Crystal record: BiSbIn2O6 (Pmn21)

BiSbIn2O6 was built from BiInO3 (Pnma) by replacing 50% of the Bi by Sb in an ordered pattern.

Method
Structure relaxed by r2SCAN in our DFT code. Relaxed separately: the hybrid HSE06 (our DFT code), PBEsol (our DFT code) and the machine-learned potential MACE-MPA-0.

Computing times, on virtual CPUs of a shared AMD EPYC server
Method | k-points | One run
r2SCAN (our DFT code) | 3×3×4 | 73 s on 1 CPU
PBEsol (our DFT code) | 3×3×4 | 38 s on 1 CPU
r2SCAN+D4 (our DFT code) | 3×3×4 | 41 s on 1 CPU
HSE06 (our DFT code) | 3×3×3 | 96 s on 2 CPUs
HSE12 (our DFT code) | 3×3×3 | 1.9 min on 2 CPUs
MACE-MPA-0 | n/a | under 1 s on 1 CPU
One run is the wall time to compute the 20-atom cell from scratch, at fixed geometry with those k-points, plus any analysis of its bands, orbitals and charges, which differs between methods. Semilocal runs correct the energies, forces and stresses of HSE06 (our DFT code) and HSE12 (our DFT code) for a coarse k-mesh, and a single run's time leaves them out.

Spin-orbit coupling is left out of the properties listed below, though the crystal holds Bi and Sb. The HSE06 k-mesh is coarse, which can put its gap about 0.05 eV off.

Structure
Orthorhombic, Pmn21 (No. 31), with a = 8.063 Å, b = 6.117 Å, c = 5.519 Å
O 2a (0, 0.782, 0.139), 2a (0, 0.303, 0.349), 4b (0.301, 0.076, 0.157), 4b (0.317, 0.563, 0.343)
In 4b (0.251, 0.239, 0.503)
Sb 2a (0, 0.237, 0.988)
Bi 2a (0, 0.707, 0.519)

In has 6 O at 2.15 to 2.30 Å; Bi has 3 O at 2.15 to 2.22 Å; Sb has 3 O at 2.03 to 2.08 Å.

Properties
Property | r2SCAN | HSE06 | PBEsol | MACE-MPA-0
Band gap (eV) | 2.48 | 3.13 | 1.99 | n/a
Formation energy (eV/atom) | −1.509 | −1.308 | −1.403 | −1.524
Volume per atom (Å³) | 13.61 | 13.55 | 13.47 | 14.07
Mean static permittivity | 28.0 | n/a | 52.2 | n/a
Bulk modulus (GPa) | n/a | n/a | 131 | 117
Harmonic-mean electron mass (m_e) | 0.674 | 0.645 | 0.617 | n/a
Harmonic-mean hole mass (m_e) | n/a | 3.24 | n/a | n/a
Mean electronic permittivity | 5.54 | n/a | 6.36 | n/a

In r2SCAN the gap is nearly direct; the valence edge is mainly O p. HLE16 in the program VASP disagrees on the harmonic-mean electron mass, giving 0.879 m_e.

Stability
At 0 K, r2SCAN finds no imaginary vibration at the zone centre. Its r2SCAN energy of mixing from BiInO3 and SbInO3 in the Pnma structure is +8 meV/atom.